Relaxed structures: W3Mo2S10

One point defect at a time was put into a sheet of W3Mo2S10: S vacancy (site 4 of 5); W-on-Mo antisite (site 1 of 2). The perfect cell has 30 atoms. Its lattice was held, and the atoms relaxed.

A sheet of W3Mo2S10, relaxed in HSE06:
30
Lattice="13.757 -0.0002 0 -0.7239 6.2703 0 0 0 16.1616" pbc="T T F"
S 3.619 0.418 6.529
S 9.048 1.045 6.528
S 0.724 1.672 6.529
S 6.153 2.299 6.53
S 11.589 2.926 6.525
S 3.258 3.553 6.529
S 8.686 4.18 6.528
S 0.363 4.807 6.529
S 5.791 5.434 6.53
S 11.227 6.062 6.525
Mo 1.804 0.208 8.081
Mo 7.235 0.835 8.081
W 12.68 1.464 8.081
W 4.349 2.091 8.081
W 9.774 2.717 8.081
Mo 1.442 3.343 8.081
Mo 6.873 3.97 8.081
W 12.318 4.599 8.081
W 3.987 5.226 8.081
W 9.412 5.852 8.081
S 3.619 0.418 9.633
S 9.048 1.045 9.634
S 0.724 1.672 9.634
S 6.153 2.299 9.632
S 11.589 2.926 9.637
S 3.258 3.553 9.633
S 8.686 4.18 9.634
S 0.363 4.807 9.634
S 5.791 5.434 9.632
S 11.227 6.062 9.637

A sheet of W3Mo2S10, relaxed in PBEsol:
30
Lattice="13.7066 -0.0001 0 -0.7213 6.2471 0 0 0 16.1616" pbc="T T F"
S 3.606 0.416 6.519
S 9.016 1.041 6.518
S 0.722 1.666 6.518
S 6.131 2.29 6.519
S 11.546 2.916 6.516
S 3.246 3.54 6.519
S 8.655 4.164 6.518
S 0.361 4.789 6.518
S 5.77 5.414 6.519
S 11.185 6.039 6.516
Mo 1.799 0.208 8.081
Mo 7.21 0.832 8.081
W 12.632 1.458 8.081
W 4.332 2.083 8.081
W 9.739 2.707 8.081
Mo 1.438 3.331 8.081
Mo 6.849 3.956 8.081
W 12.271 4.582 8.081
W 3.972 5.206 8.081
W 9.378 5.831 8.081
S 3.606 0.416 9.643
S 9.016 1.041 9.644
S 0.722 1.666 9.644
S 6.131 2.29 9.643
S 11.546 2.916 9.647
S 3.246 3.54 9.643
S 8.655 4.164 9.644
S 0.361 4.789 9.644
S 5.77 5.414 9.643
S 11.185 6.039 9.647

A sheet of W3Mo2S10, relaxed in r2SCAN:
30
Lattice="13.8753 0.0001 0 -0.7301 6.3233 0 0 0 16.1616" pbc="T T F"
S 3.654 0.422 6.527
S 9.131 1.054 6.526
S 0.726 1.686 6.524
S 6.203 2.318 6.525
S 11.689 2.951 6.524
S 3.289 3.583 6.527
S 8.766 4.216 6.526
S 0.361 4.847 6.524
S 5.838 5.48 6.525
S 11.324 6.113 6.524
Mo 1.818 0.21 8.081
Mo 7.297 0.842 8.081
W 12.787 1.476 8.081
W 4.387 2.108 8.081
W 9.861 2.74 8.081
Mo 1.453 3.372 8.081
Mo 6.932 4.004 8.081
W 12.422 4.638 8.081
W 4.022 5.27 8.081
W 9.496 5.902 8.081
S 3.654 0.422 9.635
S 9.131 1.054 9.636
S 0.726 1.686 9.639
S 6.203 2.318 9.637
S 11.689 2.951 9.638
S 3.289 3.583 9.635
S 8.766 4.216 9.636
S 0.361 4.847 9.639
S 5.838 5.48 9.637
S 11.324 6.113 9.638

A sheet of W3Mo2S10, relaxed in r2SCAN+rVV10:
30
Lattice="13.8253 0 0 -0.7274 6.3006 0 0 0 16.1616" pbc="T T F"
S 3.64 0.42 6.524
S 9.098 1.05 6.523
S 0.723 1.68 6.521
S 6.181 2.31 6.522
S 11.646 2.941 6.521
S 3.276 3.571 6.524
S 8.734 4.201 6.523
S 0.36 4.83 6.521
S 5.818 5.46 6.522
S 11.283 6.091 6.521
Mo 1.812 0.209 8.081
Mo 7.271 0.839 8.081
W 12.741 1.471 8.081
W 4.371 2.101 8.081
W 9.826 2.731 8.081
Mo 1.448 3.359 8.081
Mo 6.908 3.99 8.081
W 12.377 4.621 8.081
W 4.008 5.251 8.081
W 9.462 5.881 8.081
S 3.64 0.42 9.638
S 9.098 1.05 9.64
S 0.723 1.68 9.642
S 6.181 2.31 9.641
S 11.646 2.941 9.642
S 3.276 3.571 9.638
S 8.734 4.201 9.64
S 0.36 4.83 9.642
S 5.818 5.46 9.641
S 11.283 6.091 9.642

A neutral S vacancy (site 4 of 5) in a sheet of W3Mo2S10, 30-atom cell, relaxed in HSE06:
29
Lattice="13.757 -0.0002 0 -0.7239 6.2703 0 0 0 16.1616" pbc="T T F"
S 3.643 0.421 6.492
S 0.686 1.669 6.489
S 11.49 2.878 6.526
S 3.295 3.557 6.493
S 0.326 4.802 6.476
S 11.12 6.086 6.526
S 6.263 2.292 6.571
S 8.685 4.18 6.596
S 5.898 5.466 6.57
Mo 1.794 0.205 8.024
Mo 1.437 3.345 8.023
W 12.28 4.594 8.044
W 12.64 1.46 8.066
W 4.372 2.087 8.054
Mo 6.907 3.974 8.139
W 4.009 5.235 8.054
Mo 7.312 0.844 8.151
W 9.747 2.67 8.15
W 9.376 5.891 8.15
S 3.607 0.416 9.584
S 0.725 1.674 9.579
S 11.579 2.937 9.637
S 3.253 3.553 9.584
S 0.351 4.805 9.572
S 11.22 6.049 9.637
S 9.06 1.046 9.73
S 6.15 2.275 9.66
S 8.732 4.185 9.699
S 5.783 5.457 9.66

A neutral S vacancy (site 4 of 5) in a sheet of W3Mo2S10, 30-atom cell, relaxed in PBEsol:
29
Lattice="13.7066 -0.0001 0 -0.7213 6.2471 0 0 0 16.1616" pbc="T T F"
S 3.629 0.419 6.483
S 0.682 1.662 6.479
S 11.449 2.869 6.518
S 3.281 3.544 6.483
S 0.326 4.784 6.466
S 11.081 6.063 6.518
S 6.239 2.283 6.561
S 8.657 4.165 6.586
S 5.875 5.446 6.561
Mo 1.789 0.204 8.024
Mo 1.433 3.333 8.023
W 12.237 4.577 8.043
Mo 7.283 0.841 8.15
W 12.592 1.454 8.067
W 4.354 2.081 8.053
W 9.712 2.662 8.149
Mo 6.884 3.96 8.138
W 3.993 5.213 8.052
W 9.342 5.868 8.149
S 3.595 0.414 9.594
S 0.722 1.667 9.589
S 11.537 2.928 9.646
S 3.24 3.54 9.594
S 0.351 4.787 9.584
S 11.18 6.025 9.646
S 9.027 1.042 9.739
S 6.125 2.268 9.668
S 8.702 4.17 9.706
S 5.76 5.435 9.668

A neutral S vacancy (site 4 of 5) in a sheet of W3Mo2S10, 30-atom cell, relaxed in r2SCAN:
29
Lattice="13.8753 0.0001 0 -0.7301 6.3233 0 0 0 16.1616" pbc="T T F"
S 3.678 0.425 6.489
S 0.686 1.682 6.483
S 11.588 2.902 6.527
S 3.326 3.588 6.49
S 0.323 4.842 6.471
S 11.215 6.138 6.527
S 6.315 2.31 6.565
S 8.766 4.216 6.596
S 5.946 5.513 6.565
Mo 1.808 0.206 8.023
Mo 1.448 3.373 8.022
W 12.384 4.633 8.044
Mo 7.375 0.852 8.149
W 12.746 1.472 8.067
W 4.41 2.105 8.053
Mo 6.968 4.008 8.138
W 4.045 5.279 8.053
W 9.834 2.694 8.152
W 9.46 5.941 8.152
S 3.642 0.42 9.585
S 0.726 1.687 9.583
S 11.68 2.961 9.64
S 3.285 3.584 9.585
S 0.35 4.845 9.577
S 11.318 6.102 9.64
S 9.143 1.055 9.731
S 6.201 2.296 9.664
S 8.809 4.221 9.703
S 5.832 5.501 9.664

A neutral S vacancy (site 4 of 5) in a sheet of W3Mo2S10, 30-atom cell, relaxed in r2SCAN+rVV10:
29
Lattice="13.8253 0 0 -0.7274 6.3006 0 0 0 16.1616" pbc="T T F"
S 3.664 0.423 6.486
S 0.684 1.676 6.48
S 11.546 2.891 6.524
S 3.314 3.575 6.487
S 0.322 4.824 6.468
S 11.174 6.116 6.524
S 6.292 2.302 6.562
S 8.734 4.201 6.593
S 5.925 5.494 6.561
Mo 1.801 0.205 8.023
Mo 1.443 3.361 8.022
W 12.339 4.616 8.044
Mo 7.351 0.849 8.149
W 12.7 1.467 8.067
W 4.394 2.097 8.053
Mo 6.943 3.994 8.137
W 4.03 5.26 8.052
W 9.798 2.683 8.152
W 9.425 5.921 8.152
S 3.629 0.418 9.588
S 0.724 1.681 9.586
S 11.638 2.95 9.643
S 3.273 3.571 9.588
S 0.349 4.827 9.58
S 11.277 6.08 9.643
S 9.109 1.052 9.737
S 6.179 2.287 9.666
S 8.776 4.206 9.705
S 5.811 5.482 9.666

A neutral W-on-Mo antisite (site 1 of 2) in a sheet of W3Mo2S10, 30-atom cell, relaxed in HSE06:
30
Lattice="13.757 -0.0002 0 -0.7239 6.2703 0 0 0 16.1616" pbc="T T F"
S 3.62 0.418 6.527
S 9.047 1.045 6.528
S 0.725 1.673 6.526
S 6.153 2.299 6.529
S 11.589 2.926 6.524
S 3.262 3.554 6.527
S 8.686 4.179 6.528
S 0.363 4.807 6.526
S 5.792 5.434 6.53
S 11.223 6.061 6.524
W 1.803 0.208 8.081
Mo 7.234 0.835 8.081
W 12.676 1.462 8.081
W 4.35 2.094 8.081
W 9.775 2.717 8.081
Mo 1.45 3.344 8.081
Mo 6.872 3.97 8.081
W 12.314 4.6 8.081
W 3.989 5.222 8.081
W 9.41 5.852 8.081
S 3.62 0.418 9.636
S 9.047 1.045 9.634
S 0.725 1.673 9.637
S 6.153 2.299 9.633
S 11.589 2.926 9.638
S 3.262 3.554 9.635
S 8.686 4.179 9.634
S 0.363 4.807 9.637
S 5.792 5.434 9.633
S 11.223 6.061 9.638

A neutral W-on-Mo antisite (site 1 of 2) in a sheet of W3Mo2S10, 30-atom cell, relaxed in PBEsol:
30
Lattice="13.7066 -0.0001 0 -0.7213 6.2471 0 0 0 16.1616" pbc="T T F"
S 3.606 0.416 6.517
S 9.015 1.041 6.518
S 0.722 1.667 6.516
S 6.131 2.29 6.519
S 11.546 2.916 6.515
S 3.249 3.54 6.517
S 8.654 4.164 6.518
S 0.362 4.789 6.516
S 5.77 5.414 6.519
S 11.182 6.039 6.515
W 1.798 0.208 8.081
Mo 7.209 0.833 8.081
W 12.629 1.457 8.081
W 4.333 2.086 8.081
W 9.739 2.707 8.081
Mo 1.444 3.332 8.081
Mo 6.848 3.956 8.081
W 12.268 4.583 8.081
W 3.973 5.204 8.081
W 9.376 5.83 8.081
S 3.606 0.416 9.645
S 9.015 1.041 9.644
S 0.722 1.667 9.646
S 6.131 2.29 9.643
S 11.546 2.916 9.647
S 3.249 3.54 9.645
S 8.654 4.164 9.644
S 0.362 4.789 9.646
S 5.77 5.414 9.643
S 11.182 6.039 9.647

A neutral W-on-Mo antisite (site 1 of 2) in a sheet of W3Mo2S10, 30-atom cell, relaxed in r2SCAN:
30
Lattice="13.8753 0.0001 0 -0.7301 6.3233 0 0 0 16.1616" pbc="T T F"
S 3.649 0.421 6.527
S 9.13 1.055 6.526
S 0.729 1.684 6.523
S 6.202 2.318 6.525
S 11.691 2.952 6.524
S 3.292 3.584 6.525
S 8.765 4.215 6.526
S 0.364 4.85 6.523
S 5.837 5.48 6.525
S 11.32 6.113 6.523
W 1.817 0.21 8.081
Mo 7.296 0.843 8.081
W 12.785 1.474 8.081
W 4.386 2.111 8.081
W 9.863 2.741 8.081
Mo 1.462 3.373 8.081
Mo 6.931 4.004 8.081
W 12.42 4.64 8.081
W 4.022 5.267 8.081
W 9.494 5.902 8.081
S 3.649 0.421 9.636
S 9.13 1.055 9.636
S 0.729 1.684 9.64
S 6.202 2.318 9.638
S 11.691 2.952 9.638
S 3.292 3.584 9.638
S 8.765 4.215 9.636
S 0.364 4.85 9.64
S 5.837 5.48 9.638
S 11.32 6.113 9.639

A neutral W-on-Mo antisite (site 1 of 2) in a sheet of W3Mo2S10, 30-atom cell, relaxed in r2SCAN+rVV10:
30
Lattice="13.8253 0 0 -0.7274 6.3006 0 0 0 16.1616" pbc="T T F"
S 3.636 0.42 6.524
S 9.097 1.051 6.523
S 0.727 1.678 6.52
S 6.18 2.309 6.522
S 11.648 2.941 6.521
S 3.28 3.571 6.521
S 8.733 4.2 6.523
S 0.363 4.832 6.52
S 5.817 5.46 6.522
S 11.28 6.091 6.52
W 1.81 0.209 8.081
Mo 7.27 0.84 8.081
W 12.739 1.469 8.081
W 4.37 2.104 8.081
W 9.827 2.731 8.081
Mo 1.456 3.36 8.081
Mo 6.906 3.989 8.081
W 12.375 4.623 8.081
W 4.007 5.248 8.081
W 9.46 5.881 8.081
S 3.636 0.42 9.639
S 9.097 1.051 9.639
S 0.727 1.678 9.643
S 6.18 2.309 9.641
S 11.648 2.941 9.642
S 3.28 3.571 9.641
S 8.733 4.2 9.639
S 0.363 4.832 9.643
S 5.817 5.46 9.641
S 11.28 6.091 9.642
